Crystal record: GeTi2SiSb2 (P-4m2)

This crystal was modelled from GeNb2SiSb2 (P-4m2) by replacing Nb by Ti.

r2SCAN: meta-GGA DFT, gave the structure
HSE06: hybrid DFT, relaxed for itself

Computing times, on virtual CPUs of a shared AMD EPYC server
Method | k-points | One run
r2SCAN | 10×10×5 | 63 s on 1 CPU
r2SCAN+D3(BJ) | 10×10×5 | 37 s on 1 CPU
HSE06 | 8×8×4 | 77 s on 4 CPUs
PBEsol+DMFT (w2dynamics) | 12×12×6 | not given
One run is the wall time to compute the 6-atom cell from scratch, at fixed geometry with those k-points, plus any analysis of its bands, orbitals and charges, which differs between methods. DMFT's k-points and times are for primitive cells, which can have fewer atoms, and one run covers its bands and all the iterations of its loop.

The plasma energy is the unscreened one, from the bands' slopes on the Fermi surface, which was sampled on a fine grid of its own, and not on the k-mesh. It is not the plasmon's energy, which is shifted by transitions between bands. Among metals that have been measured, Drude fits to optical data mostly come within 10% of such values for simple and noble metals. They are up to about 40% lower for transition metals and their compounds, and lower still for strongly correlated ones. The mean over directions is a root mean square, and can be far from the value in any one direction: here the values in the basal plane and along c differ by a factor of up to 1.9. The resistivity is only the part that phonons cause in a perfect, ordered crystal, by the Boltzmann equation with harmonic phonons and no thermal expansion. In tests, half of 74 compounds measured 1.1 to 2 times r2SCAN's value, or 1.2 to 2.1 times PBEsol's, in part from their defects. A quarter measured more, carbides often several times as much, and a few about a third less than was computed. The mean over directions is the inverse of the mean conductivity, and is near a polycrystal's value. HSE06 tends to make a metal's bands too wide and its moments too large, so a GGA is often nearer to measurement.

Formation energy (eV/atom): r2SCAN gives −0.460, HSE06 gives −0.490
Volume per atom (Å³): r2SCAN gives 18.35, HSE06 gives 18.06
Resistivity from phonons at 300 K (mean over directions), in μΩ cm: r2SCAN gives 24.6
Drude plasma energy (mean over directions), in eV: r2SCAN gives 4.00

It has no band gap in r2SCAN, and the states at the Fermi level are mainly Ti d. It has none in HSE06 either. Dynamical mean-field theory (PBEsol+DMFT in w2dynamics; U = 3.7 eV and J = 0.57 eV on Ti d; a static U of 2 eV on Sb p) describes the paramagnet at 600 K. Such results depend on U and J, and some true Mott insulators stay metals. The paramagnet is a Fermi liquid. It has a mass enhancement of 1.1 and no large unscreened d moment.

At 0 K, r2SCAN finds no imaginary vibration in a supercell of 192 atoms.

{"space_group": "P-4m2 (No. 115)", "abc_angstrom": [3.661, 3.661, 8.215], "angles": [90, 90, 90], "sites": [["Si", "1b", 0.5, 0.5, 0], ["Ge", "1a", 0, 0, 0], ["Ti", "2g", 0, 0.5, 0.2438], ["Sb", "2g", 0.5, 0, 0.384]]}